Relaxed structures: BiSb

In BiSb, every Bi atom was replaced by In or Sn. Each began in the structure of BiSb, and the atoms and the lattice relaxed within its symmetry.

BiSb (R3m), relaxed in TM (VASP):
{"group": "R3m", "cell": {"a": 4.417, "c": 11.398}, "sites": [["Bi", "3a", 0, 0, 0.7638], ["Sb", "3a", 0, 0, 0.2362]]}

BiSb (R3m), relaxed in HISS (our DFT code):
{"group": "R3m", "cell": {"a": 4.404, "c": 12.019}, "sites": [["Bi", "3a", 0, 0, 0.7697], ["Sb", "3a", 0, 0, 0.2303]]}

InSb (R-3m), unstable to distortion according to a learned potential, relaxed in optB86b-vdW (VASP):
{"group": "R-3m", "cell": {"a": 4.314, "c": 10.564}, "sites": [["In", "3b", 0, 0, 0.5], ["Sb", "3a", 0, 0, 0]]}

InSb (R-3m), unstable to distortion according to a learned potential, relaxed in TM (VASP):
{"group": "R-3m", "cell": {"a": 4.207, "c": 10.614}, "sites": [["In", "3a", 0, 0, 0], ["Sb", "3b", 0, 0, 0.5]]}

InSb (started in R-3m), unstable to distortion according to a learned potential, relaxed in HISS (our DFT code):
{"group": "Fm-3m", "cell": {"a": 6.044}, "sites": [["In", "4b", 0, 0, 0.5], ["Sb", "4a", 0, 0, 0]]}

SnSb (Fm-3m), relaxed in TM (VASP):
{"group": "Fm-3m", "cell": {"a": 6.052}, "sites": [["Sb", "4a", 0, 0, 0], ["Sn", "4b", 0, 0, 0.5]]}

SnSb (R3m), held on the lattice of BiSb, relaxed in PBEsol (our DFT code):
{"group": "R3m", "cell": {"a": 4.431, "c": 11.369}, "sites": [["Sb", "3a", 0, 0, 0.761], ["Sn", "3a", 0, 0, 0.239]]}

SnSb (R3m), held on the lattice of BiSb, relaxed in optB86b-vdW (VASP):
{"group": "R3m", "cell": {"a": 4.467, "c": 11.552}, "sites": [["Sb", "3a", 0, 0, 0.7628], ["Sn", "3a", 0, 0, 0.2372]]}

SnSb (R3m), held on the lattice of BiSb, relaxed in r2SCAN (our DFT code):
{"group": "R3m", "cell": {"a": 4.449, "c": 11.967}, "sites": [["Sb", "3a", 0, 0, 0.7724], ["Sn", "3a", 0, 0, 0.2276]]}

SnSb (R3m), held on the lattice of BiSb, relaxed in TM (VASP):
{"group": "R3m", "cell": {"a": 4.418, "c": 11.406}, "sites": [["Sb", "3a", 0, 0, 0.762], ["Sn", "3a", 0, 0, 0.238]]}

SnSb (R3m), held on the lattice of BiSb, relaxed in HSE06 (our DFT code):
{"group": "R3m", "cell": {"a": 4.426, "c": 11.873}, "sites": [["Sb", "3a", 0, 0, 0.2289], ["Sn", "3a", 0, 0, 0.7711]]}
